Orthorhombic Ba2Te2Se3S from first principles

This crystal was modelled from BaTeSe2 (Pm) by replacing 25% of the Se by S in an ordered pattern.

How was it computed?
r2SCAN: meta-GGA DFT, gave the structure
HSE06: hybrid DFT, relaxed for itself
PBEsol: plane-wave DFT, relaxed for itself

Computing times, on virtual CPUs of a shared AMD EPYC server
Method | k-points | One run
r2SCAN | 7×7×7 | 3.6 min on 1 CPU
PBEsol | 7×7×7 | 2.1 min on 1 CPU
HSE06 | 6×6×6 | 2.4 min on 8 CPUs
One run is the wall time to compute the 8-atom cell from scratch, at fixed geometry with those k-points, plus any analysis of its bands, orbitals and charges, which differs between methods.

The formation energy's elemental references include the S8 molecule. HSE06 tends to make a metal's bands too wide and its moments too large, so a GGA is often nearer to measurement. The density of states is a broadened average over interpolated bands, and can be 20% or more from the value at the Fermi level itself.

What does the calculation predict?
Property | r2SCAN | HSE06 | PBEsol
Formation energy (eV/atom) | −1.207 | −1.124 | −1.071
Volume per atom (Å³) | 31.07 | 30.88 | 29.57
Density of states within 0.4 eV of E_F (states/eV per atom) | 0.18 | 0.11 | 0.20

It has no band gap in r2SCAN, and the states at the Fermi level are mainly Te p and Se p. It has none in HSE06 either.

What is known of its stability?
At 0 K, r2SCAN finds it unstable, with imaginary vibration at the zone centre (down to 128i cm⁻¹).

Where are the atoms?
The crystal is orthorhombic (Fmm2). Its primitive cell in JSON:
{"lattice_angstrom": [[0.0, -5.3951, 4.3224], [-5.3296, 0.0, -4.3224], [0.0, -5.3951, -4.3224]], "species": ["S", "Se", "Se", "Se", "Te", "Te", "Ba", "Ba"], "fractional": [[0.4933, 0.0, 0.9929], [0.9928, 0.0, 0.4934], [0.9907, 0.5, 0.9955], [0.4907, 0.5, 0.4955], [0.8096, 0.4879, 0.6766], [0.3217, 0.5121, 0.1645], [0.9984, 0.0, 0.9938], [0.4925, 0.0, 0.4878]]}